Relaxed structures: Zn4SeTe3

A uniaxial stress strained Zn4SeTe3 along [0001]. Positive strain is tensile. Indices refer to the conventional cell of the ordered crystal (R3m). On the cubic axes of the simpler crystal in which Se and Te aren't told apart, [0001] is of the type <111>. The atoms and the rest of the lattice relaxed, so that the only stress is the imposed one.

Zn4SeTe3 (R3m), -1.5% uniaxial strain along [0001], relaxed in PBE (VASP):
{"group": "R3m", "cell": {"a": 4.314, "c": 41.403}, "sites": [["Se", "3a", 0, 0, 0.812], ["Te", "3a", 0, 0, 0.0646], ["Te", "3a", 0, 0, 0.3124], ["Te", "3a", 0, 0, 0.5601], ["Zn", "3a", 0, 0, 0.1288], ["Zn", "3a", 0, 0, 0.3764], ["Zn", "3a", 0, 0, 0.624], ["Zn", "3a", 0, 0, 0.8717]]}

Zn4SeTe3 (R3m), -0.75% uniaxial strain along [0001], relaxed in PBE (VASP):
{"group": "R3m", "cell": {"a": 4.306, "c": 41.718}, "sites": [["Se", "3a", 0, 0, 0.1878], ["Te", "3a", 0, 0, 0.4398], ["Te", "3a", 0, 0, 0.6875], ["Te", "3a", 0, 0, 0.9353], ["Zn", "3a", 0, 0, 0.1284], ["Zn", "3a", 0, 0, 0.3761], ["Zn", "3a", 0, 0, 0.6238], ["Zn", "3a", 0, 0, 0.8713]]}

Zn4SeTe3 (R3m), +0.75% uniaxial strain along [0001], relaxed in PBE (VASP):
{"group": "R3m", "cell": {"a": 4.291, "c": 42.348}, "sites": [["Se", "3a", 0, 0, 0.8124], ["Te", "3a", 0, 0, 0.0649], ["Te", "3a", 0, 0, 0.3127], ["Te", "3a", 0, 0, 0.5605], ["Zn", "3a", 0, 0, 0.1284], ["Zn", "3a", 0, 0, 0.3759], ["Zn", "3a", 0, 0, 0.6237], ["Zn", "3a", 0, 0, 0.8714]]}

Zn4SeTe3 (R3m), +1.5% uniaxial strain along [0001], relaxed in PBE (VASP):
{"group": "R3m", "cell": {"a": 4.284, "c": 42.664}, "sites": [["Se", "3a", 0, 0, 0.8126], ["Te", "3a", 0, 0, 0.065], ["Te", "3a", 0, 0, 0.3128], ["Te", "3a", 0, 0, 0.5606], ["Zn", "3a", 0, 0, 0.1283], ["Zn", "3a", 0, 0, 0.3758], ["Zn", "3a", 0, 0, 0.6236], ["Zn", "3a", 0, 0, 0.8713]]}

Zn4SeTe3 (R3m), +1.5% uniaxial strain along [0001], other dimensions held, relaxed in PBE (VASP):
{"group": "R3m", "cell": {"a": 4.299, "c": 42.664}, "sites": [["Se", "3a", 0, 0, 0.8126], ["Te", "3a", 0, 0, 0.065], ["Te", "3a", 0, 0, 0.3128], ["Te", "3a", 0, 0, 0.5605], ["Zn", "3a", 0, 0, 0.1283], ["Zn", "3a", 0, 0, 0.3759], ["Zn", "3a", 0, 0, 0.6236], ["Zn", "3a", 0, 0, 0.8713]]}
